Crystal record: Au4HfS4 (I-42m)

This crystal was built from Au4TiS4 (I-42m; itself made from Cu4TiS4 by substitution) by replacing Ti by Hf.

We optimised the atoms and lattice with plane-wave PBE in VASP, keeping the symmetry. For comparison we relaxed it with the machine-learned potential MACE-MPA-0.

Computing times, on virtual CPUs of a shared server
Method | k-points | One run
PBE (VASP) | 7×7×7 | 4.8 min on 1 CPU
r2SCAN (VASP) | 7×7×7 | 4.5 min on 4 CPUs
MACE-MPA-0 | n/a | under 1 s on 1 CPU
One run is the wall time to compute the 9-atom cell from scratch, at fixed geometry with those k-points, plus any analysis of its bands, orbitals and charges, which differs between methods.

A machine-learned potential finds that this structure, once disturbed, distorts and gains at least 123 meV per atom. The formation energy's elemental references include the S8 molecule.

Formation energy (eV/atom): PBE gives −0.296, MACE-MPA-0 gives −0.298
Volume per atom (Å³): PBE gives 23.28, MACE-MPA-0 gives 22.96

It has no band gap in PBE.

At 0 K, MACE-MPA-0 finds it unstable, with imaginary vibration at the zone centre (down to 40i cm⁻¹).

Tetragonal, I-42m (No. 121), with a = 5.980 Å, c = 11.715 Å
S 8i (0.259, 0.259, 0.3782)
Hf 2a (0, 0, 0)
Au 4c (0, 1/2, 0), 4e (0, 0, 0.2465)